Relaxed structures: Sr2H2O2ClBr

In Sr2H2O2ClBr, every Sr atom was replaced by Ca, Ba or Pb. Each began in the structure of Sr2H2O2ClBr, and the atoms and the lattice relaxed within its symmetry.

Sr2H2O2ClBr (P3m1), relaxed in HSE06 (our DFT code):
{"group": "P3m1", "cell": {"a": 4.178, "c": 10.347}, "sites": [["Br", "1a", 0, 0, 0.6816], ["Cl", "1b", "1/3", "2/3", 0.1801], ["H", "1c", "2/3", "1/3", 0.3277], ["H", "1c", "2/3", "1/3", 0.8442], ["O", "1c", "2/3", "1/3", 0.4208], ["O", "1c", "2/3", "1/3", 0.9374], ["Sr", "1a", 0, 0, 0.9998], ["Sr", "1b", "1/3", "2/3", 0.4826]]}

Sr2H2O2ClBr (P3m1), relaxed in AM05 (Quantum ESPRESSO):
{"group": "P3m1", "cell": {"a": 4.153, "c": 10.287}, "sites": [["Br", "1a", 0, 0, 0.6828], ["Cl", "1b", "1/3", "2/3", 0.1812], ["H", "1c", "2/3", "1/3", 0.3263], ["H", "1c", "2/3", "1/3", 0.8425], ["O", "1c", "2/3", "1/3", 0.421], ["O", "1c", "2/3", "1/3", 0.9373], ["Sr", "1a", 0, 0, 0.0001], ["Sr", "1b", "1/3", "2/3", 0.483]]}

Sr2H2O2ClBr (P3m1), relaxed in OFR2 (VASP):
{"group": "P3m1", "cell": {"a": 4.14, "c": 10.126}, "sites": [["Br", "1a", 0, 0, 0.6844], ["Cl", "1b", "1/3", "2/3", 0.1827], ["H", "1c", "2/3", "1/3", 0.3237], ["H", "1c", "2/3", "1/3", 0.8401], ["O", "1c", "2/3", "1/3", 0.4207], ["O", "1c", "2/3", "1/3", 0.9372], ["Sr", "1a", 0, 0, 0.0011], ["Sr", "1b", "1/3", "2/3", 0.4841]]}

Ca2H2O2ClBr (P3m1), relaxed in PBEsol (our DFT code):
{"group": "P3m1", "cell": {"a": 3.858, "c": 10.007}, "sites": [["Br", "1a", 0, 0, 0.6822], ["Ca", "1a", 0, 0, 0.0022], ["Ca", "1b", "1/3", "2/3", 0.4849], ["Cl", "1b", "1/3", "2/3", 0.1809], ["H", "1c", "2/3", "1/3", 0.3239], ["H", "1c", "2/3", "1/3", 0.84], ["O", "1c", "2/3", "1/3", 0.4219], ["O", "1c", "2/3", "1/3", 0.9382]]}

Ca2H2O2ClBr (P3m1), relaxed in AM05 (Quantum ESPRESSO):
{"group": "P3m1", "cell": {"a": 3.877, "c": 10.159}, "sites": [["Br", "1a", 0, 0, 0.68], ["Ca", "1a", 0, 0, 0.0024], ["Ca", "1b", "1/3", "2/3", 0.4852], ["Cl", "1b", "1/3", "2/3", 0.1788], ["H", "1c", "2/3", "1/3", 0.3259], ["H", "1c", "2/3", "1/3", 0.8418], ["O", "1c", "2/3", "1/3", 0.422], ["O", "1c", "2/3", "1/3", 0.938]]}

Ca2H2O2ClBr (P3m1), relaxed in OFR2 (VASP):
{"group": "P3m1", "cell": {"a": 3.865, "c": 9.945}, "sites": [["Br", "1a", 0, 0, 0.6823], ["Ca", "1a", 0, 0, 0.0025], ["Ca", "1b", "1/3", "2/3", 0.4853], ["Cl", "1b", "1/3", "2/3", 0.1812], ["H", "1c", "2/3", "1/3", 0.3231], ["H", "1c", "2/3", "1/3", 0.8394], ["O", "1c", "2/3", "1/3", 0.4219], ["O", "1c", "2/3", "1/3", 0.9384]]}

Ba2H2O2ClBr (P3m1), relaxed in HSE06 (our DFT code):
{"group": "P3m1", "cell": {"a": 4.468, "c": 10.678}, "sites": [["Ba", "1a", 0, 0, 0.9982], ["Ba", "1b", "1/3", "2/3", 0.4815], ["Br", "1a", 0, 0, 0.6822], ["Cl", "1b", "1/3", "2/3", 0.1802], ["H", "1c", "2/3", "1/3", 0.3298], ["H", "1c", "2/3", "1/3", 0.846], ["O", "1c", "2/3", "1/3", 0.42], ["O", "1c", "2/3", "1/3", 0.9363]]}

Ba2H2O2ClBr (P3m1), relaxed in PBEsol (our DFT code):
{"group": "P3m1", "cell": {"a": 4.406, "c": 10.484}, "sites": [["Ba", "1a", 0, 0, 0.9995], ["Ba", "1b", "1/3", "2/3", 0.4829], ["Br", "1a", 0, 0, 0.6849], ["Cl", "1b", "1/3", "2/3", 0.1825], ["H", "1c", "2/3", "1/3", 0.3264], ["H", "1c", "2/3", "1/3", 0.8423], ["O", "1c", "2/3", "1/3", 0.4197], ["O", "1c", "2/3", "1/3", 0.9357]]}

Ba2H2O2ClBr (P3m1), relaxed in AM05 (Quantum ESPRESSO):
{"group": "P3m1", "cell": {"a": 4.44, "c": 10.612}, "sites": [["Ba", "1a", 0, 0, 0.9985], ["Ba", "1b", "1/3", "2/3", 0.4819], ["Br", "1a", 0, 0, 0.6832], ["Cl", "1b", "1/3", "2/3", 0.1811], ["H", "1c", "2/3", "1/3", 0.3284], ["H", "1c", "2/3", "1/3", 0.8444], ["O", "1c", "2/3", "1/3", 0.4202], ["O", "1c", "2/3", "1/3", 0.9363]]}

Ba2H2O2ClBr (P3m1), relaxed in OFR2 (VASP):
{"group": "P3m1", "cell": {"a": 4.405, "c": 10.446}, "sites": [["Ba", "1a", 0, 0, 0.9999], ["Ba", "1b", "1/3", "2/3", 0.4834], ["Br", "1a", 0, 0, 0.6849], ["Cl", "1b", "1/3", "2/3", 0.1827], ["H", "1c", "2/3", "1/3", 0.3256], ["H", "1c", "2/3", "1/3", 0.8419], ["O", "1c", "2/3", "1/3", 0.4197], ["O", "1c", "2/3", "1/3", 0.936]]}

Pb2H2O2ClBr (P3m1), relaxed in HSE06 (our DFT code):
{"group": "P3m1", "cell": {"a": 4.216, "c": 10.267}, "sites": [["Br", "1a", 0, 0, 0.6891], ["Cl", "1b", "1/3", "2/3", 0.1876], ["H", "1c", "2/3", "1/3", 0.3258], ["H", "1c", "2/3", "1/3", 0.8405], ["O", "1c", "2/3", "1/3", 0.4198], ["O", "1c", "2/3", "1/3", 0.9346], ["Pb", "1a", 0, 0, 0.9959], ["Pb", "1b", "1/3", "2/3", 0.481]]}

Pb2H2O2ClBr (P3m1), relaxed in AM05 (Quantum ESPRESSO):
{"group": "P3m1", "cell": {"a": 4.187, "c": 10.204}, "sites": [["Br", "1a", 0, 0, 0.6901], ["Cl", "1b", "1/3", "2/3", 0.1886], ["H", "1c", "2/3", "1/3", 0.3241], ["H", "1c", "2/3", "1/3", 0.8384], ["O", "1c", "2/3", "1/3", 0.42], ["O", "1c", "2/3", "1/3", 0.9344], ["Pb", "1a", 0, 0, 0.9966], ["Pb", "1b", "1/3", "2/3", 0.4819]]}

Pb2H2O2ClBr (P3m1), relaxed in OFR2 (VASP):
{"group": "P3m1", "cell": {"a": 4.157, "c": 10.12}, "sites": [["Br", "1a", 0, 0, 0.6915], ["Cl", "1b", "1/3", "2/3", 0.1901], ["H", "1c", "2/3", "1/3", 0.3217], ["H", "1c", "2/3", "1/3", 0.8369], ["O", "1c", "2/3", "1/3", 0.4191], ["O", "1c", "2/3", "1/3", 0.9343], ["Pb", "1a", 0, 0, 0.9977], ["Pb", "1b", "1/3", "2/3", 0.4827]]}

Ba2H2O2ClBr (P3m1), held on the lattice of Sr2H2O2ClBr, relaxed in HSE06 (our DFT code):
{"group": "P3m1", "cell": {"a": 4.178, "c": 10.35}, "sites": [["Ba", "1a", 0, 0, 0.0049], ["Ba", "1b", "1/3", "2/3", 0.4888], ["Br", "1a", 0, 0, 0.6942], ["Cl", "1b", "1/3", "2/3", 0.1913], ["H", "1c", "2/3", "1/3", 0.3194], ["H", "1c", "2/3", "1/3", 0.8352], ["O", "1c", "2/3", "1/3", 0.4122], ["O", "1c", "2/3", "1/3", 0.9281]]}

Ba2H2O2ClBr (P3m1), held on the lattice of Sr2H2O2ClBr, relaxed in PBEsol (our DFT code):
{"group": "P3m1", "cell": {"a": 4.127, "c": 10.167}, "sites": [["Ba", "1a", 0, 0, 0.0068], ["Ba", "1b", "1/3", "2/3", 0.4907], ["Br", "1a", 0, 0, 0.697], ["Cl", "1b", "1/3", "2/3", 0.1939], ["H", "1c", "2/3", "1/3", 0.3155], ["H", "1c", "2/3", "1/3", 0.8312], ["O", "1c", "2/3", "1/3", 0.4116], ["O", "1c", "2/3", "1/3", 0.9274]]}

Ba2H2O2ClBr (P3m1), held on the lattice of Sr2H2O2ClBr, relaxed in r2SCAN (our DFT code):
{"group": "P3m1", "cell": {"a": 4.173, "c": 10.263}, "sites": [["Ba", "1a", 0, 0, 0.0061], ["Ba", "1b", "1/3", "2/3", 0.4898], ["Br", "1a", 0, 0, 0.6958], ["Cl", "1b", "1/3", "2/3", 0.1928], ["H", "1c", "2/3", "1/3", 0.3173], ["H", "1c", "2/3", "1/3", 0.8335], ["O", "1c", "2/3", "1/3", 0.4112], ["O", "1c", "2/3", "1/3", 0.9275]]}

Ba2H2O2ClBr (P3m1), held on the lattice of Sr2H2O2ClBr, relaxed in AM05 (Quantum ESPRESSO):
{"group": "P3m1", "cell": {"a": 4.153, "c": 10.289}, "sites": [["Ba", "1a", 0, 0, 0.0055], ["Ba", "1b", "1/3", "2/3", 0.4894], ["Br", "1a", 0, 0, 0.6954], ["Cl", "1b", "1/3", "2/3", 0.1924], ["H", "1c", "2/3", "1/3", 0.3178], ["H", "1c", "2/3", "1/3", 0.8333], ["O", "1c", "2/3", "1/3", 0.4123], ["O", "1c", "2/3", "1/3", 0.928]]}

Ba2H2O2ClBr (P3m1), held on the lattice of Sr2H2O2ClBr, relaxed in OFR2 (VASP):
{"group": "P3m1", "cell": {"a": 4.14, "c": 10.126}, "sites": [["Ba", "1a", 0, 0, 0.007], ["Ba", "1b", "1/3", "2/3", 0.4908], ["Br", "1a", 0, 0, 0.6964], ["Cl", "1b", "1/3", "2/3", 0.1933], ["H", "1c", "2/3", "1/3", 0.3151], ["H", "1c", "2/3", "1/3", 0.8314], ["O", "1c", "2/3", "1/3", 0.4118], ["O", "1c", "2/3", "1/3", 0.9282]]}
